Relaxed structures: Ti3Co3Ge2Si

In Ti3Co3Ge2Si, every Ti atom was replaced by Nb or Hf. Each began in the structure of Ti3Co3Ge2Si, and the atoms and the lattice relaxed within its symmetry.

Hf3Co3Ge2Si (P-62m), held on the lattice of Ti3Co3Ge2Si, relaxed in PBEsol (VASP):
{"group": "P-62m", "cell": {"a": 6.078, "c": 3.657}, "sites": [["Co", "3f", 0, 0.2344, 0], ["Ge", "2c", "1/3", "2/3", 0], ["Hf", "3g", 0, 0.578, 0.5], ["Si", "1b", 0, 0, 0.5]]}
